Magnetic moments of NaBaFeF6 (P-31c)

The starting structure is that of LiSrNiF6 (P-31c), with Ni replaced by Fe, Li replaced by Na, and Sr replaced by Ba.

VASP relaxed the atoms and the lattice in PBE+U, with PBE PAW potentials (F, Na_pv, Fe_pv, Ba_sv_GW), a 520 eV cutoff, Gaussian smearing of 0.05 eV, U = 5.3 eV on Fe d and 5×5×2 k-points along the computed cell's own vectors. r2SCAN was run once at that geometry, with no U, from the same starting spins. The spins are collinear and spin–orbit coupling is left out, so no moment has an orbital part. An atom's moment is the part within a sphere round it, so the atoms' moments needn't add up to the cell's. In a test, such moments on V to Ni lay typically 0.2 to 0.4 μB from measured ordered moments. In a test, a search of spin orders like the one below ended with antiparallel spins for three in four known antiferromagnets, and with parallel ones for seven in eight ferromagnets.

Computing times, on virtual CPUs of a shared server
Method | k-points | Work | Runs | Total CPU time
PBE+U (VASP) | 5×5×2 | 1 cell of 18 atoms, relaxed | 3 | 48 min
r2SCAN (VASP) | 5×5×2 | 1 cell of 18 atoms, fixed geometry | 1 | 50 min
A total includes any relaxation, mostly from another method's geometry, and further runs for band edges, spin states, other properties or references, whose cells and meshes can differ.

The PBE+U formation energy is against the pure elements, each relaxed by the same method but with no U on Fe. It includes the fitted corrections of Wang et al. (2021) that the Materials Project uses: −0.462 eV for each F and −2.256 eV for each Fe. In a test on known compounds, such values lay typically 0.05 eV per atom from measured enthalpies, and over 0.18 in one case of ten. It doesn't show whether the crystal is stable against other compounds.

The crystal is trigonal, P-31c (No. 163), with a = 5.698 Å, c = 10.832 Å. These and the sites are of the conventional cell, and the computed one has 18 atoms.

Element | Site | Position | Spin moment in PBE+U (μB) | Spin moment in r2SCAN (μB)
F | 12i | 0.3885, 0.0451, 0.1464 | 0.08 | 0.10
Na | 2c | 1/3, 2/3, 1/4 | 0.00 | 0.00
Fe | 2d | 2/3, 1/3, 1/4 | 4.43 | 4.29
Ba | 2b | 0, 0, 0 | 0.01 | 0.01

Property | Method and value
Net spin moment of the 18-atom cell | PBE+U gives 10.00 μB, r2SCAN gives 10.00 μB
Formation energy | PBE+U gives −3.306 eV/atom
Volume | PBE+U gives 16.92 Å³ per atom

In PBE+U the state given has parallel spins, and a gap at the computed k-points. Its spins started with sizes of 5 μB on Fe. The crystal was first relaxed from a start with parallel spins, and one other pattern of signs was then tried at that geometry. The first state is the one given. The other had antiparallel spins that cancel, and lay within 1 meV per atom of Fe of it, above or below. So small a difference leaves the true order open. The relaxation kept the symmetry of the atoms and their starting spins. Any distortions of under 0.02 Å were then averaged out.